Relaxed structures: FeCoPd2

Films of FeCoPd2 with (110) faces were cut to different thicknesses. Each has the bulk's composition, and bare surfaces. Indices refer to the conventional cell of the ordered crystal (Pmmm). On the tetragonal axes of the simpler crystal in which Fe and Co aren't told apart, (110) is of the type {101}. The in-plane lattice was held at the bulk's, and all atoms relaxed.

FeCoPd2 (Pmmm), spin-polarized, relaxed in PBE:
{"group": "Pmmm", "cell": {"a": 2.682, "b": 3.77, "c": 5.389}, "sites": [["Co", "1c", 0, 0, 0.5], ["Fe", "1a", 0, 0, 0], ["Pd", "2t", 0.5, 0.5, 0.2526]]}

The (110) surface of FeCoPd2 (Pmmm), 4.4 Å film, spin-polarized, relaxed in PBE:
8
Lattice="5.3889 0 0 0 4.6267 0 0 0 15.1837" pbc="T T F"
Pd 1.354 0.817 6.423
Pd 4.035 0.817 6.423
Fe 0 3.124 6.663
Co 2.694 3.07 6.688
Fe 0 1.464 8.521
Co 2.694 1.517 8.495
Pd 1.354 3.771 8.76
Pd 4.035 3.771 8.76

The (110) surface of FeCoPd2 (Pmmm), 6.6 Å film, spin-polarized, relaxed in PBE:
12
Lattice="5.3889 0 0 0 4.6267 0 0 0 17.3674" pbc="T T F"
Pd 1.357 0.818 6.496
Pd 4.032 0.818 6.496
Co 2.694 3.044 6.608
Fe 0 3.073 6.583
Fe 0 1.516 8.684
Co 2.694 1.516 8.684
Pd 1.355 3.83 8.684
Pd 4.034 3.83 8.684
Fe 0 4.586 10.784
Co 2.694 4.615 10.759
Pd 1.357 2.214 10.871
Pd 4.032 2.214 10.871

The (110) surface of FeCoPd2 (Pmmm), 8.7 Å film, spin-polarized, relaxed in PBE:
16
Lattice="5.3889 0 0 0 4.6267 0 0 0 19.5511" pbc="T T F"
Pd 1.355 0.829 6.458
Pd 4.034 0.829 6.458
Fe 0 3.115 6.617
Co 2.694 3.072 6.636
Fe 0 1.563 8.603
Co 2.694 1.599 8.555
Pd 1.361 3.904 8.736
Pd 4.028 3.904 8.736
Pd 1.361 2.199 10.815
Pd 4.028 2.199 10.815
Fe 0 4.541 10.948
Co 2.694 4.505 10.996
Fe 0 2.988 12.934
Co 2.694 3.032 12.915
Pd 1.355 0.648 13.093
Pd 4.034 0.648 13.093
